Relaxed structures: Ca2Rh

In Ca2Rh, one Rh atom in 16 was replaced by Pt or Pb. All runs used one cell of 48 atoms, in which the atoms and the lattice relaxed.

Ca2Rh (Fm-3m), relaxed in r2SCAN+SOC:
{"group": "Fm-3m", "cell": {"a": 6.88}, "sites": [["Ca", "8c", 0.25, 0.25, 0.25], ["Rh", "4a", 0, 0, 0]]}

Ca2Rh (Fm-3m), relaxed in HSE12s:
{"group": "Fm-3m", "cell": {"a": 6.93}, "sites": [["Ca", "8c", 0.25, 0.25, 0.25], ["Rh", "4a", 0, 0, 0]]}

Pt substituting for Rh in Ca2Rh (Fm-3m), 1 in 16, relaxed in r2SCAN:
{"group": "Im-3m", "cell": {"a": 13.768}, "sites": [["Ca", "16f", 0.1262, 0.1262, 0.1262], ["Ca", "48k", 0.1249, 0.3751, 0.3751], ["Pt", "2a", 0, 0, 0], ["Rh", "6b", 0, 0, 0.5], ["Rh", "24h", 0, 0.2497, 0.2497]]}

Pt substituting for Rh in Ca2Rh (Fm-3m), 1 in 16, relaxed in PBEsol:
{"group": "Im-3m", "cell": {"a": 13.641}, "sites": [["Ca", "16f", 0.1263, 0.1263, 0.1263], ["Ca", "48k", 0.1248, 0.3751, 0.3751], ["Pt", "2a", 0, 0, 0], ["Rh", "6b", 0, 0, 0.5], ["Rh", "24h", 0, 0.2497, 0.2497]]}

Pt substituting for Rh in Ca2Rh (Fm-3m), 1 in 16, relaxed in r2SCAN+SOC:
{"group": "Im-3m", "cell": {"a": 13.768}, "sites": [["Ca", "16f", 0.126, 0.126, 0.126], ["Ca", "48k", 0.1249, 0.375, 0.375], ["Pt", "2a", 0, 0, 0], ["Rh", "6b", 0, 0, 0.5], ["Rh", "24h", 0, 0.2498, 0.2498]]}

Pt substituting for Rh in Ca2Rh (Fm-3m), 1 in 16, relaxed in HSE06:
{"group": "Im-3m", "cell": {"a": 13.865}, "sites": [["Ca", "16f", 0.1264, 0.1264, 0.1264], ["Ca", "48k", 0.1247, 0.3751, 0.3751], ["Pt", "2a", 0, 0, 0], ["Rh", "6b", 0, 0, 0.5], ["Rh", "24h", 0, 0.2497, 0.2497]]}

Pt substituting for Rh in Ca2Rh (Fm-3m), 1 in 16, relaxed in HSE12s:
{"group": "Im-3m", "cell": {"a": 13.87}, "sites": [["Ca", "16f", 0.1265, 0.1265, 0.1265], ["Ca", "48k", 0.1247, 0.3751, 0.3751], ["Pt", "2a", 0, 0, 0], ["Rh", "6b", 0, 0, 0.5], ["Rh", "24h", 0, 0.2497, 0.2497]]}

Pb substituting for Rh in Ca2Rh (Fm-3m), 1 in 16, relaxed in r2SCAN:
{"group": "Im-3m", "cell": {"a": 13.84}, "sites": [["Ca", "16f", 0.1326, 0.1326, 0.1326], ["Ca", "48k", 0.1226, 0.3748, 0.3748], ["Pb", "2a", 0, 0, 0], ["Rh", "6b", 0, 0, 0.5], ["Rh", "24h", 0, 0.2512, 0.2512]]}

Pb substituting for Rh in Ca2Rh (Fm-3m), 1 in 16, relaxed in PBEsol:
{"group": "Im-3m", "cell": {"a": 13.71}, "sites": [["Ca", "16f", 0.1328, 0.1328, 0.1328], ["Ca", "48k", 0.1227, 0.375, 0.375], ["Pb", "2a", 0, 0, 0], ["Rh", "6b", 0, 0, 0.5], ["Rh", "24h", 0, 0.2511, 0.2511]]}

Pb substituting for Rh in Ca2Rh (Fm-3m), 1 in 16, relaxed in r2SCAN+SOC:
{"group": "Im-3m", "cell": {"a": 13.839}, "sites": [["Ca", "16f", 0.1325, 0.1325, 0.1325], ["Ca", "48k", 0.1226, 0.3749, 0.3749], ["Pb", "2a", 0, 0, 0], ["Rh", "6b", 0, 0, 0.5], ["Rh", "24h", 0, 0.251, 0.251]]}

Pb substituting for Rh in Ca2Rh (Fm-3m), 1 in 16, relaxed in HSE06:
{"group": "Im-3m", "cell": {"a": 13.934}, "sites": [["Ca", "16f", 0.1322, 0.1322, 0.1322], ["Ca", "48k", 0.1226, 0.3749, 0.3749], ["Pb", "2a", 0, 0, 0], ["Rh", "6b", 0, 0, 0.5], ["Rh", "24h", 0, 0.2513, 0.2513]]}

Pb substituting for Rh in Ca2Rh (Fm-3m), 1 in 16, relaxed in HSE12s:
{"group": "Im-3m", "cell": {"a": 13.942}, "sites": [["Ca", "16f", 0.1322, 0.1322, 0.1322], ["Ca", "48k", 0.1226, 0.3749, 0.3749], ["Pb", "2a", 0, 0, 0], ["Rh", "6b", 0, 0, 0.5], ["Rh", "24h", 0, 0.2514, 0.2514]]}
